Relaxed structures: RuSi

One point defect at a time was put into RuSi: Si vacancy; Ru vacancy; F interstitial. The perfect cell has 32 atoms. Its lattice was held, and the atoms relaxed.

A neutral Si vacancy in RuSi (P213), 32-atom cell, relaxed in PBEsol (VASP):
{"group": "R3", "cell": {"a": 13.266, "c": 8.124}, "sites": [["Ru", "3a", 0, 0, 0.389], ["Ru", "9b", 0.0006, 0.4989, 0.3815], ["Ru", "9b", 0.0412, 0.7042, 0.2086], ["Ru", "9b", 0.046, 0.2078, 0.2069], ["Ru", "9b", 0.1257, 0.0077, 0.8718], ["Ru", "9b", 0.1623, 0.4546, 0.2064], ["Si", "9b", 0.0241, 0.3893, 0.636], ["Si", "9b", 0.0246, 0.8885, 0.6346], ["Si", "9b", 0.0293, 0.8143, 0.9761], ["Si", "9b", 0.1656, 0.8321, 0.4234], ["Si", "9b", 0.1894, 0.138, 0.2956]]}

A neutral F interstitial in RuSi (P213), 32-atom cell, relaxed in PBEsol (VASP):
33
Lattice="4.6903 4.6903 4.6903 -4.6903 4.6903 -4.6903 -4.6903 4.6903 4.6903" pbc="T T T"
Ru -4.118 5.29 -4.085
Ru -2.993 4.051 -1.785
Si -3.9 6.293 -1.676
Ru -1.634 6.352 -0.776
Ru -1.738 1.757 -0.662
Ru -6.39 6.483 -0.685
F -3.139 8.483 -0.009
Ru -4.016 5.346 0.54
Si -3.094 3.128 0.678
Si -2.943 7.328 1.203
Si -1.507 5.349 1.488
Si -6.335 10.186 1.544
Si -1.6 10.236 1.581
Ru -0.597 3.042 1.687
Ru -0.628 7.621 1.672
Ru -5.31 7.701 1.712
Ru 1.823 4.118 2.686
Ru -3.018 4.091 2.892
Si 0.758 6.258 3.04
Ru -2.936 8.841 2.955
Si -3.94 11.043 3.033
Si -4.065 6.232 3.142
Si -0.869 4.04 3.906
Si -0.74 8.625 3.873
Si -5.466 8.676 3.876
Ru -1.786 6.413 3.988
Ru -4.024 10.03 5.215
Si -3.119 7.808 5.306
Ru 0.561 5.417 5.366
Si -3.106 12.479 5.402
Si -1.534 10.199 6.155
Ru -0.597 7.699 6.257
Si -0.696 8.596 8.489
